Relaxed structures: CaBr2

In CaBr2, every Br atom was replaced by Cl or I. Each began in the structure of CaBr2, and the atoms and the lattice relaxed within its symmetry.

CaBr2 (Pnnm), relaxed in PW91 (SIESTA):
{"group": "Pnnm", "cell": {"a": 6.592, "b": 6.961, "c": 4.379}, "sites": [["Br", "4g", 0.2394, 0.1568, 0.5], ["Ca", "2a", 0, 0, 0]]}

CaCl2 (Pnnm), relaxed in PBEsol (Quantum ESPRESSO):
{"group": "Pnnm", "cell": {"a": 6.296, "b": 6.382, "c": 4.13}, "sites": [["Ca", "2a", 0, 0, 0], ["Cl", "4g", 0.2082, 0.1851, 0.5]]}

CaCl2 (Pnnm), relaxed in PW91 (SIESTA):
{"group": "Pnnm", "cell": {"a": 6.369, "b": 6.475, "c": 4.205}, "sites": [["Ca", "2a", 0, 0, 0], ["Cl", "4g", 0.2089, 0.1829, 0.5]]}

CaI2 (Pnnm), relaxed in PW91 (SIESTA):
{"group": "Pnnm", "cell": {"a": 7.126, "b": 7.628, "c": 4.639}, "sites": [["Ca", "2a", 0, 0, 0], ["I", "4g", 0.2462, 0.1546, 0.5]]}

CaCl2 (Pnnm), held on the lattice of CaBr2, relaxed in PBEsol (Quantum ESPRESSO):
{"group": "Pnnm", "cell": {"a": 6.504, "b": 6.843, "c": 4.296}, "sites": [["Ca", "2a", 0, 0, 0], ["Cl", "4g", 0.1931, 0.189, 0.5]]}

CaCl2 (Pnnm), held on the lattice of CaBr2, relaxed in PW91 (SIESTA):
{"group": "Pnnm", "cell": {"a": 6.593, "b": 6.961, "c": 4.379}, "sites": [["Ca", "2a", 0, 0, 0], ["Cl", "4g", 0.1927, 0.1874, 0.5]]}
